Relaxed structures: GeSiCSn

Hydrostatic pressure was applied to GeSiCSn. The atoms and the lattice relaxed at each pressure.

GeSiCSn (Cm), unstable to distortion according to a learned potential, relaxed in AM05 (VASP):
{"group": "Cm", "cell": {"a": 13.321, "b": 3.112, "c": 7.135, "beta": 102.79}, "sites": [["C", "2a", 0.1541, 0.5, 0.5901], ["C", "2a", 0.4692, 0.5, 0.3371], ["Ge", "2a", 0.1988, 0, 0.0358], ["Ge", "2a", 0.3989, 0, 0.7168], ["Si", "2a", 0.0184, 0.5, 0.4681], ["Si", "2a", 0.212, 0, 0.7004], ["Sn", "2a", 0.0002, 0, 0.0471], ["Sn", "2a", 0.2984, 0.5, 0.3546]]}

GeSiCSn (Cm), unstable to distortion according to a learned potential, relaxed in LDA (SIESTA):
{"group": "Cm", "cell": {"a": 13.19, "b": 3.111, "c": 7.089, "beta": 102.61}, "sites": [["C", "2a", 0.1564, 0.5, 0.5866], ["C", "2a", 0.4685, 0.5, 0.3371], ["Ge", "2a", 0.1984, 0, 0.0359], ["Ge", "2a", 0.4009, 0, 0.7198], ["Si", "2a", 0.0185, 0.5, 0.4689], ["Si", "2a", 0.2131, 0, 0.7025], ["Sn", "2a", 0.2952, 0.5, 0.3533], ["Sn", "2a", 0.499, 0.5, 0.0459]]}

GeSiCSn (Cm), at 5 GPa, relaxed in r2SCAN (VASP):
{"group": "Cm", "cell": {"a": 12.995, "b": 3.079, "c": 6.997, "beta": 102.49}, "sites": [["C", "2a", 0.1579, 0.5, 0.5834], ["C", "2a", 0.4677, 0.5, 0.3371], ["Ge", "2a", 0.1985, 0, 0.0355], ["Ge", "2a", 0.4019, 0, 0.7218], ["Si", "2a", 0.0181, 0.5, 0.471], ["Si", "2a", 0.2138, 0, 0.7034], ["Sn", "2a", 0.2933, 0.5, 0.3524], ["Sn", "2a", 0.4989, 0.5, 0.0455]]}

GeSiCSn (Cm), at 5 GPa, relaxed in PBEsol (GPAW):
{"group": "Cm", "cell": {"a": 12.888, "b": 3.069, "c": 6.993, "beta": 102.12}, "sites": [["C", "2a", 0.1593, 0.5, 0.5787], ["C", "2a", 0.4658, 0.5, 0.3356], ["Ge", "2a", 0.1994, 0, 0.0371], ["Ge", "2a", 0.4039, 0, 0.7227], ["Si", "2a", 0.0174, 0.5, 0.4698], ["Si", "2a", 0.2146, 0, 0.7037], ["Sn", "2a", 0.2915, 0.5, 0.3564], ["Sn", "2a", 0.498, 0.5, 0.0459]]}

GeSiCSn (Cm), at 5 GPa, relaxed in AM05 (VASP):
{"group": "Cm", "cell": {"a": 12.882, "b": 3.065, "c": 7.015, "beta": 102.01}, "sites": [["C", "2a", 0.1586, 0.5, 0.58], ["C", "2a", 0.4664, 0.5, 0.3363], ["Ge", "2a", 0.2003, 0, 0.0364], ["Ge", "2a", 0.4034, 0, 0.7213], ["Si", "2a", 0.0173, 0.5, 0.4692], ["Si", "2a", 0.214, 0, 0.7028], ["Sn", "2a", 0.2917, 0.5, 0.3581], ["Sn", "2a", 0.4983, 0.5, 0.0459]]}

GeSiCSn (Cm), at 5 GPa, relaxed in LDA (SIESTA):
{"group": "Cm", "cell": {"a": 12.834, "b": 3.066, "c": 6.98, "beta": 102.05}, "sites": [["C", "2a", 0.1594, 0.5, 0.5805], ["C", "2a", 0.4665, 0.5, 0.3359], ["Ge", "2a", 0.1995, 0, 0.0368], ["Ge", "2a", 0.4038, 0, 0.722], ["Si", "2a", 0.0176, 0.5, 0.4699], ["Si", "2a", 0.2146, 0, 0.7049], ["Sn", "2a", 0.2909, 0.5, 0.3555], ["Sn", "2a", 0.4976, 0.5, 0.0445]]}

GeSiCSn (Cm), at 10 GPa, relaxed in r2SCAN (VASP):
{"group": "Cm", "cell": {"a": 12.741, "b": 3.042, "c": 6.904, "beta": 102.16}, "sites": [["C", "2a", 0.1599, 0.5, 0.5789], ["C", "2a", 0.4661, 0.5, 0.3363], ["Ge", "2a", 0.1993, 0, 0.0361], ["Ge", "2a", 0.4038, 0, 0.7232], ["Si", "2a", 0.0174, 0.5, 0.4719], ["Si", "2a", 0.2149, 0, 0.7048], ["Sn", "2a", 0.2905, 0.5, 0.354], ["Sn", "2a", 0.4982, 0.5, 0.0448]]}

GeSiCSn (Cm), at 10 GPa, relaxed in PBEsol (GPAW):
{"group": "Cm", "cell": {"a": 12.384, "b": 3.03, "c": 7.006, "beta": 101.21}, "sites": [["C", "2a", 0.1617, 0.5, 0.5767], ["C", "2a", 0.4641, 0.5, 0.3345], ["Ge", "2a", 0.2035, 0, 0.0373], ["Ge", "2a", 0.4085, 0, 0.7249], ["Si", "2a", 0.0162, 0.5, 0.4681], ["Si", "2a", 0.2154, 0, 0.7069], ["Sn", "2a", 0.2858, 0.5, 0.3572], ["Sn", "2a", 0.4947, 0.5, 0.0445]]}

GeSiCSn (Cm), at 10 GPa, relaxed in AM05 (VASP):
{"group": "Cm", "cell": {"a": 12.342, "b": 3.027, "c": 7.038, "beta": 101.04}, "sites": [["C", "2a", 0.1608, 0.5, 0.5783], ["C", "2a", 0.4648, 0.5, 0.3349], ["Ge", "2a", 0.2054, 0, 0.0366], ["Ge", "2a", 0.4083, 0, 0.7238], ["Si", "2a", 0.0158, 0.5, 0.4671], ["Si", "2a", 0.2146, 0, 0.7062], ["Sn", "2a", 0.2855, 0.5, 0.3588], ["Sn", "2a", 0.4949, 0.5, 0.0443]]}

GeSiCSn (Cm), at 10 GPa, relaxed in LDA (SIESTA):
{"group": "Cm", "cell": {"a": 12.477, "b": 3.027, "c": 6.939, "beta": 101.47}, "sites": [["C", "2a", 0.1612, 0.5, 0.5782], ["C", "2a", 0.4651, 0.5, 0.3346], ["Ge", "2a", 0.2018, 0, 0.0376], ["Ge", "2a", 0.4065, 0, 0.723], ["Si", "2a", 0.0168, 0.5, 0.4692], ["Si", "2a", 0.2154, 0, 0.7075], ["Sn", "2a", 0.2874, 0.5, 0.3567], ["Sn", "2a", 0.4958, 0.5, 0.0431]]}

GeSiCSn (Cm), at 20 GPa, relaxed in r2SCAN (VASP):
{"group": "Cm", "cell": {"a": 10.604, "b": 3.021, "c": 8.085, "beta": 114.74}, "sites": [["C", "2a", 0.1962, 0.5, 0.5574], ["C", "2a", 0.4305, 0.5, 0.3721], ["Ge", "2a", 0.1962, 0, 0.9404], ["Ge", "2a", 0.4991, 0, 0.7823], ["Si", "2a", 0.0084, 0.5, 0.4968], ["Si", "2a", 0.2611, 0, 0.6924], ["Sn", "2a", 0.213, 0.5, 0.2988], ["Sn", "2a", 0.4455, 0.5, 0.1098]]}

GeSiCSn (Cm), at 20 GPa, relaxed in PBEsol (GPAW):
{"group": "Cm", "cell": {"a": 10.575, "b": 3.011, "c": 7.967, "beta": 114.13}, "sites": [["C", "2a", 0.07, 0, 0.6299], ["C", "2a", 0.3043, 0, 0.4458], ["Ge", "2a", 0.0013, 0.5, 0.2117], ["Ge", "2a", 0.3018, 0.5, 0.0511], ["Si", "2a", 0.2408, 0.5, 0.308], ["Si", "2a", 0.492, 0, 0.5029], ["Sn", "2a", 0.0533, 0, 0.8951], ["Sn", "2a", 0.2866, 0, 0.7055]]}

GeSiCSn (Cm), at 20 GPa, relaxed in AM05 (VASP):
{"group": "Cm", "cell": {"a": 10.581, "b": 3.007, "c": 7.957, "beta": 113.97}, "sites": [["C", "2a", 0.0689, 0, 0.6287], ["C", "2a", 0.3043, 0, 0.4448], ["Ge", "2a", 0.0022, 0.5, 0.2123], ["Ge", "2a", 0.3021, 0.5, 0.0505], ["Si", "2a", 0.2414, 0.5, 0.3082], ["Si", "2a", 0.4914, 0, 0.5032], ["Sn", "2a", 0.0535, 0, 0.8966], ["Sn", "2a", 0.2861, 0, 0.7057]]}

GeSiCSn (Cm), at 20 GPa, relaxed in LDA (SIESTA):
{"group": "Cm", "cell": {"a": 10.562, "b": 2.998, "c": 7.972, "beta": 114.16}, "sites": [["C", "2a", 0.1953, 0.5, 0.5555], ["C", "2a", 0.4301, 0.5, 0.3703], ["Ge", "2a", 0.1982, 0, 0.9473], ["Ge", "2a", 0.4979, 0, 0.7851], ["Si", "2a", 0.008, 0.5, 0.4969], ["Si", "2a", 0.2598, 0, 0.6926], ["Sn", "2a", 0.2136, 0.5, 0.2965], ["Sn", "2a", 0.447, 0.5, 0.1057]]}
